Relaxed structures: WMoSi4

One point defect at a time was put into WMoSi4: Mo vacancy (site 1 of 3); W-on-Mo antisite (site 2 of 3). The perfect cell has 36 atoms. Its lattice was held, and the atoms relaxed.

A neutral Mo vacancy (site 1 of 3) in WMoSi4 (P2), 36-atom cell, relaxed in PBEsol (VASP):
{"group": "C2", "cell": {"a": 9.159, "b": 13.173, "c": 9.152, "beta": 120.0}, "sites": [["Mo", "2b", 0, 0.1657, 0.5], ["Mo", "4c", 0.2481, 0.4987, 0.4969], ["Mo", "4c", 0.2499, 0.4999, 0.998], ["Si", "4c", 0.0792, 0.507, 0.6596], ["Si", "4c", 0.0857, 0.999, 0.1676], ["Si", "4c", 0.088, 0.5007, 0.1689], ["Si", "4c", 0.0893, 0.9997, 0.6698], ["Si", "4c", 0.1594, 0.8263, 0.5779], ["Si", "4c", 0.1656, 0.3343, 0.5864], ["Si", "4c", 0.1671, 0.1664, 0.8319], ["Si", "4c", 0.1671, 0.6663, 0.3361], ["Si", "4c", 0.1681, 0.6687, 0.8245], ["Si", "4c", 0.1691, 0.3349, 0.0867], ["Si", "4c", 0.1723, 0.8328, 0.0896], ["Si", "4c", 0.1757, 0.1638, 0.3332], ["W", "2a", 0, 0.1675, 0], ["W", "2a", 0, 0.6673, 0], ["W", "4c", 0.0021, 0.3348, 0.2512], ["W", "4c", 0.0037, 0.8331, 0.2531]]}

A neutral W-on-Mo antisite (site 2 of 3) in WMoSi4 (P2), 36-atom cell, relaxed in PBEsol (VASP):
36
Lattice="-4.5793 6.5867 0.0008 -4.5793 -6.5867 0.0008 4.5779 0 7.925" pbc="T T T"
Mo -4.579 -3.291 0.001
W -2.288 1.096 0.003
Mo -4.579 3.293 0.001
Si -3.439 -1.103 0.683
Si -3.441 5.486 0.681
Si -4.561 -5.485 1.332
Si -2.312 -3.296 1.333
Si -4.558 1.1 1.332
Si -2.313 3.293 1.336
W -5.726 -1.096 1.983
W -1.145 -1.099 1.983
Si -2.315 -5.486 2.629
Si -4.562 -3.295 2.634
Si -2.309 1.103 2.638
Si -4.557 3.289 2.633
Si -3.439 -1.095 3.285
Si -3.436 5.489 3.288
W -2.29 -3.294 3.963
Mo -4.578 1.097 3.965
Mo -0.003 1.097 3.962
Mo -2.29 3.296 3.963
Si -1.141 -1.095 4.642
Si -1.145 5.489 4.638
Si -2.266 -5.486 5.297
Si -0.018 -3.295 5.293
Si -2.272 1.103 5.289
Si -0.023 3.289 5.293
W -3.436 -1.099 5.943
W 1.145 -1.096 5.943
Si -0.019 -5.485 6.595
Si -2.269 -3.296 6.594
Si -0.023 1.1 6.595
Si -2.268 3.293 6.59
Si -1.142 -1.103 7.244
Si -1.14 5.486 7.245
W -2.293 1.096 7.924
